Relaxed structures: HfNb5C4

Films of HfNb5C4 with (100) faces were cut to different thicknesses. Each has the bulk's composition, and bare surfaces. Indices refer to the conventional cell of the ordered crystal (C2/m). The in-plane lattice was held at the bulk's, and all atoms relaxed.

HfNb5C4 (C2/m), relaxed in PBEsol:
{"group": "C2/m", "cell": {"a": 13.673, "b": 3.136, "c": 6.299, "beta": 104.42}, "sites": [["C", "4i", 0.0048, 0.5, 0.2601], ["C", "4i", 0.1696, 0, 0.0884], ["Hf", "2a", 0, 0, 0], ["Nb", "2c", 0, 0, 0.5], ["Nb", "4i", 0.165, 0.5, 0.8457], ["Nb", "4i", 0.1685, 0.5, 0.3259]]}

HfNb5C4 (C2/m), relaxed in r2SCAN+SOC:
{"group": "C2/m", "cell": {"a": 13.791, "b": 3.156, "c": 6.334, "beta": 104.3}, "sites": [["C", "4i", 0.0046, 0.5, 0.2596], ["C", "4i", 0.1692, 0, 0.0879], ["Hf", "2a", 0, 0, 0], ["Nb", "2c", 0, 0, 0.5], ["Nb", "4i", 0.1652, 0.5, 0.8456], ["Nb", "4i", 0.1679, 0.5, 0.3256]]}

The (100) surface of HfNb5C4 (C2/m), 6.6 Å film, relaxed in r2SCAN:
10
Lattice="3.157 0 0 0 6.3355 0 0 0 17.4899" pbc="T T F"
C 1.578 1.711 6.385
Nb 0 0.225 6.638
Nb 0 3.198 6.638
C 0 0.102 8.745
Hf 1.578 1.711 8.745
C 0 3.32 8.745
Nb 1.578 4.879 8.745
Nb 0 0.225 10.852
Nb 0 3.198 10.852
C 1.578 1.711 11.104

The (100) surface of HfNb5C4 (C2/m), 6.6 Å film, relaxed in PBEsol:
10
Lattice="3.1359 0 0 0 6.2986 0 0 0 17.4899" pbc="T T F"
C 1.568 1.701 6.403
Nb 0 0.22 6.65
Nb 0 3.183 6.65
C 0 0.099 8.745
Hf 1.568 1.701 8.745
C 0 3.303 8.745
Nb 1.568 4.851 8.745
Nb 0 0.22 10.84
Nb 0 3.183 10.84
C 1.568 1.702 11.087

The (100) surface of HfNb5C4 (C2/m), 6.6 Å film, relaxed in r2SCAN+SOC:
10
Lattice="3.1565 0 0 0 6.3338 0 0 0 17.4899" pbc="T T F"
C 1.578 1.711 6.386
Nb 0 0.225 6.638
Nb 0 3.197 6.638
C 0 0.103 8.745
Hf 1.578 1.711 8.745
C 0 3.319 8.745
Nb 1.578 4.878 8.745
Nb 0 0.225 10.852
Nb 0 3.197 10.852
C 1.578 1.711 11.104

The (100) surface of HfNb5C4 (C2/m), 13.2 Å film, relaxed in r2SCAN:
20
Lattice="3.157 0 0 0 6.3355 0 0 0 24.1111" pbc="T T F"
C 1.578 1.705 6.373
Nb 0 0.204 6.597
Nb 0 3.212 6.569
C 0 0.102 8.726
Hf 1.578 1.722 8.746
C 0 3.344 8.661
Nb 1.578 4.889 8.765
Nb 0 3.256 10.93
Nb 0 0.213 10.956
C 1.578 1.735 10.986
C 0 3.4 13.125
Nb 1.578 1.878 13.182
Nb 1.578 4.922 13.155
Nb 0 0.245 15.346
C 1.578 1.79 15.45
Hf 0 3.412 15.365
C 1.578 5.032 15.385
Nb 1.578 1.922 17.542
Nb 1.578 4.93 17.514
C 0 3.43 17.738

The (100) surface of HfNb5C4 (C2/m), 13.2 Å film, relaxed in PBEsol:
20
Lattice="3.1359 0 0 0 6.2986 0 0 0 24.1111" pbc="T T F"
C 1.568 1.697 6.416
Nb 0 0.203 6.643
Nb 0 3.198 6.613
C 0 3.328 8.696
C 0 0.102 8.761
Hf 1.568 1.714 8.769
Nb 1.568 4.861 8.787
Nb 0 3.237 10.938
Nb 0 0.213 10.969
C 1.568 1.723 10.996
C 0 3.381 13.115
Nb 1.568 4.891 13.142
Nb 1.568 1.867 13.173
Nb 0 0.243 15.324
Hf 0 3.391 15.342
C 1.568 1.776 15.416
C 1.568 5.003 15.35
Nb 1.568 1.907 17.498
Nb 1.568 4.901 17.469
C 0 3.408 17.695

The (100) surface of HfNb5C4 (C2/m), 13.2 Å film, relaxed in r2SCAN+SOC:
20
Lattice="3.1565 0 0 0 6.3338 0 0 0 24.1111" pbc="T T F"
C 1.578 1.705 6.374
Nb 0 0.205 6.598
Nb 0 3.213 6.57
C 0 0.104 8.727
Hf 1.578 1.723 8.746
C 0 3.343 8.662
Nb 1.578 4.888 8.765
Nb 0 3.257 10.93
Nb 0 0.213 10.955
C 1.578 1.735 10.985
C 0 3.398 13.126
Nb 1.578 1.876 13.181
Nb 1.578 4.92 13.156
Nb 0 0.244 15.346
C 1.578 1.79 15.449
Hf 0 3.41 15.365
C 1.578 5.029 15.384
Nb 1.578 1.92 17.541
Nb 1.578 4.928 17.514
C 0 3.428 17.737

The (100) surface of HfNb5C4 (C2/m), 19.9 Å film, relaxed in r2SCAN:
30
Lattice="3.157 0 0 0 6.3355 0 0 0 30.7324" pbc="T T F"
C 1.578 1.701 6.338
Nb 0 3.208 6.534
Nb 0 0.201 6.561
C 0 3.342 8.63
C 0 0.1 8.695
Hf 1.578 1.721 8.71
Nb 1.578 4.886 8.726
Nb 0 0.218 10.918
Nb 0 3.254 10.896
C 1.578 1.735 10.955
C 0 3.4 13.105
Nb 1.578 4.915 13.119
Nb 1.578 1.88 13.155
C 1.578 5.054 15.303
Nb 0 0.255 15.366
C 1.578 1.791 15.429
Hf 0 3.423 15.366
Nb 1.578 1.93 17.613
C 0 3.445 17.627
Nb 1.578 4.966 17.577
Nb 0 0.292 19.814
Nb 0 3.592 19.836
C 1.578 5.111 19.777
C 0 0.41 22.038
Nb 1.578 1.959 22.006
Hf 1.578 5.124 22.022
C 0 3.503 22.102
Nb 0 0.309 24.171
Nb 0 3.638 24.198
C 1.578 5.144 24.395

The (100) surface of HfNb5C4 (C2/m), 19.9 Å film, relaxed in PBEsol:
30
Lattice="3.1359 0 0 0 6.2986 0 0 0 30.7324" pbc="T T F"
C 1.568 1.693 6.41
Nb 0 0.2 6.637
Nb 0 3.192 6.607
C 0 3.327 8.694
C 0 0.101 8.759
Hf 1.568 1.714 8.763
Nb 1.568 4.86 8.778
Nb 0 3.236 10.932
Nb 0 0.219 10.96
C 1.568 1.724 10.994
C 0 3.384 13.121
Nb 1.568 4.888 13.132
Nb 1.568 1.87 13.175
C 1.568 5.026 15.304
Nb 0 0.253 15.366
C 1.568 1.779 15.429
Hf 0 3.403 15.366
Nb 1.568 1.918 17.6
C 0 3.422 17.611
Nb 1.568 4.936 17.558
C 1.568 5.082 19.738
Nb 0 0.288 19.772
Nb 0 3.569 19.8
C 0 0.406 21.973
Nb 1.568 1.946 21.955
C 0 3.478 22.039
Hf 1.568 5.092 21.97
Nb 0 0.307 24.095
Nb 0 3.613 24.125
C 1.568 5.113 24.322

The (100) surface of HfNb5C4 (C2/m), 19.9 Å film, relaxed in r2SCAN+SOC:
30
Lattice="3.1565 0 0 0 6.3338 0 0 0 30.7324" pbc="T T F"
C 1.578 1.704 6.339
Nb 0 3.21 6.536
Nb 0 0.204 6.563
C 0 3.343 8.632
C 0 0.104 8.696
Hf 1.578 1.724 8.711
Nb 1.578 4.887 8.726
Nb 0 0.219 10.918
Nb 0 3.256 10.896
C 1.578 1.736 10.955
C 0 3.4 13.106
Nb 1.578 4.915 13.12
Nb 1.578 1.879 13.155
C 1.578 5.052 15.304
Nb 0 0.255 15.366
C 1.578 1.792 15.429
Hf 0 3.422 15.366
Nb 1.578 1.929 17.613
C 0 3.444 17.626
Nb 1.578 4.965 17.577
Nb 0 0.29 19.814
Nb 0 3.588 19.836
C 1.578 5.107 19.778
C 0 0.406 22.036
Nb 1.578 1.956 22.006
Hf 1.578 5.12 22.021
C 0 3.5 22.101
Nb 0 0.306 24.169
Nb 0 3.634 24.197
C 1.578 5.14 24.393
